Relaxed structures: Cd2Si2PAs3

In Cd2Si2PAs3, a fraction x of the Si atoms was replaced by Ge. Every composition used one cell of 8 atoms with 2 of these sites, and the atoms and the lattice relaxed.

Cd2Si2PAs3 (C2), relaxed in PBEsol (GPAW):
{"group": "C2", "cell": {"a": 12.262, "b": 5.834, "c": 5.795, "beta": 117.62}, "sites": [["As", "2a", 0, 0.9618, 0], ["As", "4c", 0.2494, 0.4962, 0.2839], ["Cd", "4c", 0.1208, 0.2576, 0.8611], ["P", "2b", 0, 0.5423, 0.5], ["Si", "4c", 0.123, 0.7442, 0.3782]]}

Cd2Si2PAs3 (C2), relaxed in LDA (VASP):
{"group": "C2", "cell": {"a": 12.208, "b": 5.789, "c": 5.751, "beta": 117.55}, "sites": [["As", "2a", 0, 0.9624, 0], ["As", "4c", 0.2495, 0.4964, 0.2835], ["Cd", "4c", 0.121, 0.2573, 0.8618], ["P", "2b", 0, 0.5415, 0.5], ["Si", "4c", 0.1229, 0.7443, 0.3783]]}

Cd2Si2PAs3 (C2), relaxed in vdW-DF3-opt2 (Quantum ESPRESSO):
{"group": "C2", "cell": {"a": 12.331, "b": 5.904, "c": 5.859, "beta": 117.75}, "sites": [["As", "2a", 0, 0.9601, 0], ["As", "4c", 0.2493, 0.4957, 0.2855], ["Cd", "4c", 0.1207, 0.2577, 0.8603], ["P", "2b", 0, 0.5448, 0.5], ["Si", "4c", 0.1229, 0.7441, 0.3782]]}

Cd2Si2PAs3 (C2), relaxed in rSCAN (VASP):
{"group": "C2", "cell": {"a": 12.247, "b": 5.88, "c": 5.84, "beta": 117.89}, "sites": [["As", "2a", 0, 0.9569, 0], ["As", "4c", 0.2496, 0.4966, 0.289], ["Cd", "4c", 0.1212, 0.2575, 0.8627], ["P", "2b", 0, 0.5464, 0.5], ["Si", "4c", 0.1227, 0.7442, 0.3782]]}

Cd2Si2PAs3 (C2), relaxed in r2SCAN0 (VASP):
{"group": "C2", "cell": {"a": 12.174, "b": 5.85, "c": 5.813, "beta": 117.95}, "sites": [["As", "2a", 0, 0.9559, 0], ["As", "4c", 0.2496, 0.4968, 0.2905], ["Cd", "4c", 0.1217, 0.2569, 0.8639], ["P", "2b", 0, 0.5471, 0.5], ["Si", "4c", 0.1228, 0.7448, 0.3779]]}

Cd2Si2PAs3 (C2), relaxed in vdW-DF-C09 (SIESTA):
{"group": "C2", "cell": {"a": 12.271, "b": 5.869, "c": 5.827, "beta": 117.76}, "sites": [["As", "2a", 0, 0.963, 0], ["As", "4c", 0.2492, 0.4954, 0.2825], ["Cd", "4c", 0.1203, 0.2577, 0.8594], ["P", "2b", 0, 0.5421, 0.5], ["Si", "4c", 0.1232, 0.7444, 0.3778]]}

Cd2SiGePAs3 (P1), relaxed in PBEsol (GPAW):
8
Lattice="3.4648 -2.8868 5.1826 6.2408 -2.8902 0.0132 0.0228 5.8271 0.0158" pbc="T T T"
As 6.127 -1.421 0.167
Si 4.357 2.945 0.713
As 2.49 4.263 1.32
Ge 6.749 0.1 1.985
P 4.945 1.559 2.407
Cd 3.014 0.126 3.228
As 7.286 -1.212 3.971
Cd 5.346 -2.893 4.478

Cd2SiGePAs3 (P1), relaxed in LDA (VASP):
8
Lattice="3.4564 -2.8669 5.1529 6.2119 -2.8707 0.0221 0.0214 5.7852 0.0156" pbc="T T T"
As 6.1 -1.413 0.172
Si 4.337 2.922 0.715
As 2.48 4.235 1.312
Ge 6.719 0.099 1.981
P 4.92 1.548 2.403
Cd 3.002 0.12 3.211
As 7.259 -1.209 3.954
Cd 5.33 -2.87 4.458

Cd2SiGePAs3 (P1), relaxed in vdW-DF3-opt2 (Quantum ESPRESSO):
8
Lattice="3.4729 -2.916 5.2266 6.2816 -2.9192 -0.0041 0.0255 5.8912 0.017" pbc="T T T"
As 6.161 -1.434 0.16
Si 4.387 2.979 0.711
As 2.506 4.301 1.331
Ge 6.788 0.104 1.988
P 4.98 1.579 2.406
Cd 3.027 0.135 3.252
As 7.321 -1.212 3.995
Cd 5.368 -2.927 4.508

Cd2SiGePAs3 (P1), relaxed in rSCAN (VASP):
8
Lattice="3.4426 -2.9097 5.1966 6.2402 -2.9128 -0.0129 0.0232 5.8737 0.0156" pbc="T T T"
As 6.112 -1.434 0.166
Si 4.356 2.967 0.7
As 2.486 4.269 1.313
Ge 6.738 0.103 1.966
P 4.943 1.574 2.379
Cd 2.996 0.121 3.232
As 7.272 -1.193 3.962
Cd 5.332 -2.91 4.483

Cd2SiGePAs3 (P1), relaxed in r2SCAN0 (VASP):
8
Lattice="3.4109 -2.8956 5.1613 6.1927 -2.8984 -0.0193 0.0225 5.8436 0.015" pbc="T T T"
As 6.064 -1.424 0.171
Si 4.322 2.953 0.688
As 2.46 4.235 1.3
Ge 6.684 0.103 1.946
P 4.908 1.561 2.356
Cd 2.964 0.11 3.21
As 7.215 -1.176 3.923
Cd 5.29 -2.888 4.454

Cd2SiGePAs3 (P1), relaxed in HSE06 (VASP):
8
Lattice="3.4411 -2.9103 5.1961 6.2382 -2.9129 -0.013 0.0237 5.8751 0.0154" pbc="T T T"
As 6.109 -1.433 0.173
Si 4.356 2.968 0.699
As 2.483 4.263 1.311
Ge 6.734 0.106 1.965
P 4.945 1.572 2.377
Cd 2.991 0.115 3.231
As 7.271 -1.185 3.957
Cd 5.333 -2.906 4.485

Cd2SiGePAs3 (P1), relaxed in vdW-DF-C09 (SIESTA):
8
Lattice="3.4651 -2.9026 5.2037 6.258 -2.9066 0.0019 0.0243 5.8632 0.0172" pbc="T T T"
As 6.142 -1.428 0.146
Si 4.368 2.967 0.709
As 2.5 4.299 1.326
Ge 6.766 0.098 1.987
P 4.952 1.575 2.417
Cd 3.023 0.134 3.237
As 7.3 -1.23 3.988
Cd 5.348 -2.913 4.491

Cd2Ge2PAs3 (C2), relaxed in rSCAN (VASP):
{"group": "C2", "cell": {"a": 12.617, "b": 5.946, "c": 5.907, "beta": 117.42}, "sites": [["As", "2a", 0, 0.9693, 0], ["As", "4c", 0.2496, 0.4966, 0.276], ["Cd", "4c", 0.1208, 0.2572, 0.8613], ["Ge", "4c", 0.1234, 0.7444, 0.3781], ["P", "2b", 0, 0.5342, 0.5]]}

Cd2Ge2PAs3 (C2), relaxed in HSE06 (VASP):
{"group": "C2", "cell": {"a": 12.608, "b": 5.946, "c": 5.908, "beta": 117.44}, "sites": [["As", "2a", 0, 0.9679, 0], ["As", "4c", 0.2496, 0.4969, 0.2776], ["Cd", "4c", 0.1211, 0.257, 0.8624], ["Ge", "4c", 0.1233, 0.7445, 0.3783], ["P", "2b", 0, 0.5351, 0.5]]}

Cd2Ge2PAs3 (C2), relaxed in vdW-DF-C09 (SIESTA):
{"group": "C2", "cell": {"a": 12.669, "b": 5.946, "c": 5.898, "beta": 117.22}, "sites": [["As", "2a", 0, 0.9758, 0], ["As", "4c", 0.2494, 0.4954, 0.2685], ["Cd", "4c", 0.1198, 0.2576, 0.8582], ["Ge", "4c", 0.124, 0.7445, 0.3777], ["P", "2b", 0, 0.5292, 0.5]]}
